Relaxed structures: ScHf2C3

One point defect at a time was put into ScHf2C3: Sc vacancy; Hf vacancy; Sc-on-Hf antisite. The perfect cell has 24 atoms. Its lattice was held, and the atoms relaxed.

A neutral Sc vacancy in ScHf2C3 (P-3m1), 24-atom cell, relaxed in PBEsol (GPAW):
{"group": "P-3m1", "cell": {"a": 6.536, "c": 8.0}, "sites": [["C", "1b", 0, 0, 0.5], ["C", "2d", "1/3", "2/3", 0.8306], ["C", "3f", 0, 0.5, 0.5], ["C", "6i", 0.1726, 0.3452, 0.1787], ["Hf", "2d", "1/3", "2/3", 0.3376], ["Hf", "6i", 0.1648, 0.3296, 0.6733], ["Sc", "3e", 0, 0.5, 0]]}

A neutral Hf vacancy in ScHf2C3 (P-3m1), 24-atom cell, relaxed in PBEsol (GPAW):
{"group": "P3m1", "cell": {"a": 6.536, "c": 8.0}, "sites": [["C", "1a", 0, 0, 0.4985], ["C", "1b", "1/3", "2/3", 0.8271], ["C", "1c", "2/3", "1/3", 0.1747], ["C", "3d", 0.1585, 0.317, 0.1658], ["C", "3d", 0.3317, 0.1659, 0.8284], ["C", "3d", 0.5064, 0.0129, 0.5066], ["Hf", "1c", "2/3", "1/3", 0.6743], ["Hf", "3d", 0.1689, 0.3379, 0.6637], ["Hf", "3d", 0.3343, 0.1671, 0.3324], ["Sc", "1a", 0, 0, 0.9919], ["Sc", "3d", 0.0041, 0.5021, 0.0039]]}

A neutral Sc-on-Hf antisite in ScHf2C3 (P-3m1), 24-atom cell, relaxed in PBEsol (GPAW):
{"group": "P3m1", "cell": {"a": 6.536, "c": 8.0}, "sites": [["C", "1a", 0, 0, 0.828], ["C", "1b", "1/3", "2/3", 0.1724], ["C", "1c", "2/3", "1/3", 0.4999], ["C", "3d", 0.1679, 0.3358, 0.5011], ["C", "3d", 0.3371, 0.1685, 0.1709], ["C", "3d", 0.5002, 0.0005, 0.8277], ["Hf", "1b", "1/3", "2/3", 0.6696], ["Hf", "3d", 0.3326, 0.1663, 0.6681], ["Hf", "3d", 0.5001, 0.0002, 0.331], ["Sc", "1a", 0, 0, 0.3317], ["Sc", "1c", "2/3", "1/3", 0.9994], ["Sc", "3d", 0.1662, 0.3324, 0.0008]]}
